Crystal record: NbPdGe (I4mm)

This crystal was derived from NbPdGa (I4mm) by replacing Ga by Ge.

How was it computed?
The geometry is from r2SCAN (our DFT code, 500 eV cutoff) under symmetry constraints. Values from PBEsol (our DFT code) follow a separate relaxation.

Computing times, on virtual CPUs of a shared AMD EPYC server
Method | k-points | One run
r2SCAN (our DFT code) | 12×12×12 | 44 s on 1 CPU
PBEsol (our DFT code) | 12×12×12 | 34 s on 1 CPU
rMGGAC (VASP) | 12×12×12 | not given
r2SCAN+SOC (our DFT code) | 12×12×12 | 92 s on 1 CPU
HSE06 (our DFT code) | 10×10×10 | 42 s on 4 CPUs
PBEsol+DMFT (w2dynamics) | 20×20×20 | not given
One run is the wall time to compute the 3-atom cell from scratch, at fixed geometry with those k-points, plus any analysis of its bands, orbitals and charges, which differs between methods. DMFT's k-points and times are for primitive cells, which can have fewer atoms, and one run covers its bands and all the iterations of its loop.

The plasma energy is the unscreened one, from the bands' slopes on the Fermi surface, which was sampled on a fine grid of its own, and not on the k-mesh. It is not the plasmon's energy, which is shifted by transitions between bands. Among metals that have been measured, Drude fits to optical data mostly come within 10% of such values for simple and noble metals. They are up to about 40% lower for transition metals and their compounds, and lower still for strongly correlated ones. The mean over directions is a root mean square, and can be far from the value in any one direction: here the values in the basal plane and along c differ by a factor of up to 1.6. The product ρλ of resistivity and mean free path follows from the Fermi surface alone, which was sampled on a fine grid of its own, and not on the k-mesh. It assumes one mean free path λ for all electrons, and gives neither ρ nor λ by itself. The smaller it is, the less resistivity a thin film's or wire's surfaces add. As a guide to real films it is rough: among metals that have been measured, fits to resistivity against thickness match it for some, and are larger for most, at times tenfold. The mean over directions is a harmonic one, and can be far from the value in any one direction: here the values in the basal plane and along c differ by a factor of up to 2.9.

Where are the atoms?
data_NbPdGe
_symmetry_space_group_name_H-M 'I4mm'
_symmetry_Int_Tables_number 107
_cell_length_a 2.989
_cell_length_b 2.989
_cell_length_c 10.599
_cell_angle_alpha 90
_cell_angle_beta 90
_cell_angle_gamma 90
loop_
_atom_site_label
_atom_site_fract_x
_atom_site_fract_y
_atom_site_fract_z
Ge1 0 0 0.3271
Nb1 0 0 0
Pd1 0 0 0.6853

What does the calculation predict?
Property | Method and value
Formation energy (eV/atom) | r2SCAN gives −0.248, PBEsol gives −0.324
Volume per atom (Å³) | r2SCAN gives 15.79, PBEsol gives 15.49
Drude plasma energy (mean over directions), in eV | r2SCAN gives 4.31, PBEsol gives 4.34
Resistivity times mean free path, ρλ (mean over directions), in 10⁻¹⁶ Ω m² | r2SCAN gives 12.2, PBEsol gives 11.4

It has no band gap in r2SCAN. It has none in HSE06 either. Dynamical mean-field theory (PBEsol+DMFT in w2dynamics; U = 3 eV and J = 0.48 eV on Nb d; U = 5.1 eV and J = 0.7 eV on Pd d) describes the paramagnet at 600 K. Such results depend on U and J. The paramagnet is a Fermi liquid. It has a mass enhancement of 1.1 and no large unscreened d moment.

What is known of its stability?
At 0 K, PBEsol finds an imaginary vibration in a supercell of 375 atoms, which may only come from too few k-points, though PBEsol in the program VASP finds no imaginary vibration at the zone centre.